Relaxed structures: ZrSiO4

One point defect at a time was put into ZrSiO4: O vacancy; Si vacancy. The perfect cell has 24 atoms. Its lattice was held, and the atoms relaxed.

A neutral O vacancy in ZrSiO4 (F-43m), 24-atom cell, relaxed in PBE (VASP):
{"group": "R3m", "cell": {"a": 11.728, "c": 14.364}, "sites": [["O", "9b", 0.004, 0.502, 0.3623], ["O", "9b", 0.09, 0.18, 0.5362], ["O", "9b", 0.1521, 0.076, 0.2231], ["O", "18c", 0.0888, 0.4073, 0.5442], ["Si", "3a", 0, 0, 0.2712], ["Si", "9b", 0.002, 0.501, 0.2479], ["Zr", "3a", 0, 0, 0.4889], ["Zr", "9b", 0.1688, 0.3376, 0.834]]}

A neutral Si vacancy in ZrSiO4 (F-43m), 24-atom cell, spin-polarized, relaxed in PBE (VASP):
{"group": "Cmm2", "cell": {"a": 11.728, "b": 11.728, "c": 8.293}, "sites": [["O", "4d", 0.1158, 0.5, 0.6026], ["O", "4d", 0.1169, 0, 0.624], ["O", "4e", 0, 0.0561, 0.3037], ["O", "4e", 0, 0.3801, 0.3825], ["O", "8f", 0.1356, 0.2463, 0.1268], ["O", "8f", 0.2465, 0.3642, 0.8981], ["Si", "2b", 0, 0.5, 0.4933], ["Si", "4c", 0.25, 0.25, 0.008], ["Zr", "4d", 0.2492, 0.5, 0.7534], ["Zr", "4e", 0, 0.2363, 0.2584]]}
